Trigonal InFeO3 from first principles

The starting structure is that of Fe2O3 (R-3c), with 1/2 of the Fe replaced by In in one ordered arrangement.

LDA: plane-wave DFT (VASP), gave the structure
PBE+U: local-orbital DFT (GPAW; U = 4.0 eV on Fe 3d), at the LDA geometry
r2SCAN: meta-GGA DFT (GPAW), at the LDA geometry
WC: plane-wave DFT with the Wu-Cohen GGA (ABINIT), at the LDA geometry

Computing times, on virtual CPUs of a shared server
Method | k-points | One run
LDA (VASP) | 8×8×8 | not given
WC (ABINIT) | 8×8×8 | not given
PBE+U (GPAW) | 8×8×8 | 33 min on 2 CPUs
r2SCAN (GPAW) | 8×8×8 | 8 min on 8 CPUs
One run is the wall time to compute the 10-atom cell from scratch, at fixed geometry with those k-points, plus any analysis of its bands, orbitals and charges, which differs between methods.

The density of states is a broadened average over interpolated bands, and can be 20% or more from the value at the Fermi level itself. The spins were started parallel.

The crystal is trigonal (R3c). Its primitive cell in POSCAR format:
InFeO3
1.0
2.5823 1.4909 4.2568
-2.5823 1.4909 4.2568
0 -2.9818 4.2568
O Fe In
6 2 2
Direct
0.9911 0.204 0.5788
0.204 0.5788 0.9911
0.4911 0.0788 0.704
0.704 0.4911 0.0788
0.0788 0.704 0.4911
0.5788 0.9911 0.204
0.3505 0.3505 0.3505
0.8505 0.8505 0.8505
0.1256 0.1256 0.1256
0.6256 0.6256 0.6256

Property | LDA | PBE+U | r2SCAN | WC
Band gap (eV) | 0.00 | 0.46 | 0.00 | 0.00
Formation energy (eV/atom) | −1.661 | n/a | n/a | n/a
Spin moment per atom (μB) | 0.20 | 1.00 | 0.92 | 0.54
Volume per atom (Å³) | 9.83 | n/a | n/a | n/a
Density of states at E_F (states/eV per atom) | 0.64 | n/a | 0.37 | 0.64

It has no band gap in LDA, and the states at the Fermi level are mainly Fe d. In ABINIT, LDA converged to another spin state.